Relaxed structures: CePtBi

In CePtBi, one Pt atom in 8 was replaced by Co or Pd. All runs used one cell of 24 atoms, in which the atoms and the lattice relaxed.

CePtBi (F-43m), spin-polarized, relaxed in PBEsol (VASP):
{"group": "F-43m", "cell": {"a": 6.762}, "sites": [["Bi", "4b", 0, 0, 0.5], ["Ce", "4a", 0, 0, 0], ["Pt", "4d", 0.25, 0.25, 0.75]]}

CePtBi (F-43m), spin-polarized, relaxed in r2SCAN (our DFT code):
{"group": "F-43m", "cell": {"a": 6.867}, "sites": [["Bi", "4b", 0, 0, 0.5], ["Ce", "4a", 0, 0, 0], ["Pt", "4d", 0.25, 0.25, 0.75]]}

Co substituting for Pt in CePtBi (F-43m), 1 in 8, spin-polarized, relaxed in PBEsol (VASP):
{"group": "F-43m", "cell": {"a": 13.444}, "sites": [["Bi", "16e", 0.1247, 0.1247, 0.3753], ["Bi", "16e", 0.1292, 0.1292, 0.8708], ["Ce", "16e", 0.1243, 0.1243, 0.1243], ["Ce", "16e", 0.1275, 0.1275, 0.6275], ["Co", "4d", 0.25, 0.25, 0.75], ["Pt", "4c", 0.25, 0.25, 0.25], ["Pt", "24f", 0, 0, 0.2491]]}

Co substituting for Pt in CePtBi (F-43m), 1 in 8, spin-polarized, relaxed in rVV10 (our DFT code):
{"group": "F-43m", "cell": {"a": 13.81}, "sites": [["Bi", "16e", 0.1248, 0.1248, 0.3752], ["Bi", "16e", 0.1295, 0.1295, 0.8705], ["Ce", "16e", 0.1241, 0.1241, 0.1241], ["Ce", "16e", 0.1273, 0.1273, 0.6273], ["Co", "4d", 0.25, 0.25, 0.75], ["Pt", "4c", 0.25, 0.25, 0.25], ["Pt", "24f", 0, 0, 0.2491]]}

Pd substituting for Pt in CePtBi (F-43m), 1 in 8, spin-polarized, relaxed in PBEsol (VASP):
{"group": "F-43m", "cell": {"a": 13.519}, "sites": [["Bi", "16e", 0.1254, 0.1254, 0.3746], ["Bi", "16e", 0.1259, 0.1259, 0.8741], ["Ce", "16e", 0.1243, 0.1243, 0.6243], ["Ce", "16e", 0.1246, 0.1246, 0.1246], ["Pd", "4d", 0.25, 0.25, 0.75], ["Pt", "4c", 0.25, 0.25, 0.25], ["Pt", "24f", 0, 0, 0.2502]]}
